Relaxed structures: NaPF6

Biaxial strain was applied to NaPF6 in the (001) plane. Positive strain is tensile. The atoms and the rest of the lattice relaxed, so that the only stress is the imposed one.

NaPF6 (Fm-3m), relaxed in r2SCAN (VASP) (doubtful):
{"group": "Fm-3m", "cell": {"a": 7.712}, "sites": [["F", "24e", 0, 0, 0.2094], ["Na", "4b", 0, 0, 0.5], ["P", "4a", 0, 0, 0]]}

NaPF6 (Fm-3m), relaxed in vdW-DF-C09 (SIESTA):
{"group": "Fm-3m", "cell": {"a": 7.704}, "sites": [["F", "24e", 0, 0, 0.2122], ["Na", "4b", 0, 0, 0.5], ["P", "4a", 0, 0, 0]]}

NaPF6 (Fm-3m), +1.5% biaxial strain in the (001) plane, relaxed in r2SCAN (VASP) (doubtful):
{"group": "I4/mmm", "cell": {"a": 5.535, "c": 7.693}, "sites": [["F", "4e", 0, 0, 0.21], ["F", "8h", 0.2067, 0.2067, 0], ["Na", "2b", 0, 0, 0.5], ["P", "2a", 0, 0, 0]]}

NaPF6 (Fm-3m), +1.5% biaxial strain in the (001) plane, relaxed in PBEsol (GPAW):
{"group": "I4/mmm", "cell": {"a": 5.633, "c": 7.825}, "sites": [["F", "4e", 0, 0, 0.2086], ["F", "8h", 0.205, 0.205, 0], ["Na", "2b", 0, 0, 0.5], ["P", "2a", 0, 0, 0]]}

NaPF6 (Fm-3m), +1.5% biaxial strain in the (001) plane, relaxed in vdW-DF-C09 (SIESTA):
{"group": "I4/mmm", "cell": {"a": 5.529, "c": 7.691}, "sites": [["F", "4e", 0, 0, 0.2126], ["F", "8h", 0.2095, 0.2095, 0], ["Na", "2b", 0, 0, 0.5], ["P", "2a", 0, 0, 0]]}

NaPF6 (Fm-3m), +3% biaxial strain in the (001) plane, relaxed in r2SCAN (VASP) (doubtful):
{"group": "I4/mmm", "cell": {"a": 5.617, "c": 7.679}, "sites": [["F", "4e", 0, 0, 0.2105], ["F", "8h", 0.2039, 0.2039, 0], ["Na", "2b", 0, 0, 0.5], ["P", "2a", 0, 0, 0]]}

NaPF6 (Fm-3m), +3% biaxial strain in the (001) plane, relaxed in PBEsol (GPAW):
{"group": "I4/mmm", "cell": {"a": 5.716, "c": 7.796}, "sites": [["F", "4e", 0, 0, 0.2096], ["F", "8h", 0.2022, 0.2022, 0], ["Na", "2b", 0, 0, 0.5], ["P", "2a", 0, 0, 0]]}

NaPF6 (Fm-3m), +3% biaxial strain in the (001) plane, relaxed in vdW-DF-C09 (SIESTA):
{"group": "I4/mmm", "cell": {"a": 5.611, "c": 7.67}, "sites": [["F", "4e", 0, 0, 0.2133], ["F", "8h", 0.2068, 0.2068, 0], ["Na", "2b", 0, 0, 0.5], ["P", "2a", 0, 0, 0]]}

NaPF6 (Fm-3m), +4.5% biaxial strain in the (001) plane, relaxed in r2SCAN (VASP) (doubtful):
{"group": "I4/mmm", "cell": {"a": 5.699, "c": 7.665}, "sites": [["F", "4e", 0, 0, 0.2111], ["F", "8h", 0.2011, 0.2011, 0], ["Na", "2b", 0, 0, 0.5], ["P", "2a", 0, 0, 0]]}

NaPF6 (Fm-3m), +4.5% biaxial strain in the (001) plane, relaxed in PBEsol (GPAW):
{"group": "I4/mmm", "cell": {"a": 5.799, "c": 7.776}, "sites": [["F", "4e", 0, 0, 0.2103], ["F", "8h", 0.1993, 0.1993, 0], ["Na", "2b", 0, 0, 0.5], ["P", "2a", 0, 0, 0]]}

NaPF6 (Fm-3m), +4.5% biaxial strain in the (001) plane, relaxed in vdW-DF-C09 (SIESTA):
{"group": "I4/mmm", "cell": {"a": 5.693, "c": 7.659}, "sites": [["F", "4e", 0, 0, 0.2137], ["F", "8h", 0.204, 0.204, 0], ["Na", "2b", 0, 0, 0.5], ["P", "2a", 0, 0, 0]]}

NaPF6 (Fm-3m), +4.5% biaxial strain in the (001) plane, other dimensions held, relaxed in r2SCAN (VASP) (doubtful):
{"group": "I4/mmm", "cell": {"a": 5.699, "c": 7.713}, "sites": [["F", "4e", 0, 0, 0.2099], ["F", "8h", 0.2011, 0.2011, 0], ["Na", "2b", 0, 0, 0.5], ["P", "2a", 0, 0, 0]]}

NaPF6 (Fm-3m), +4.5% biaxial strain in the (001) plane, other dimensions held, relaxed in PBEsol (GPAW):
{"group": "I4/mmm", "cell": {"a": 5.799, "c": 7.848}, "sites": [["F", "4e", 0, 0, 0.2086], ["F", "8h", 0.1993, 0.1993, 0], ["Na", "2b", 0, 0, 0.5], ["P", "2a", 0, 0, 0]]}

NaPF6 (Fm-3m), +4.5% biaxial strain in the (001) plane, other dimensions held, relaxed in vdW-DF-C09 (SIESTA):
{"group": "I4/mmm", "cell": {"a": 5.693, "c": 7.704}, "sites": [["F", "4e", 0, 0, 0.2127], ["F", "8h", 0.2041, 0.2041, 0], ["Na", "2b", 0, 0, 0.5], ["P", "2a", 0, 0, 0]]}
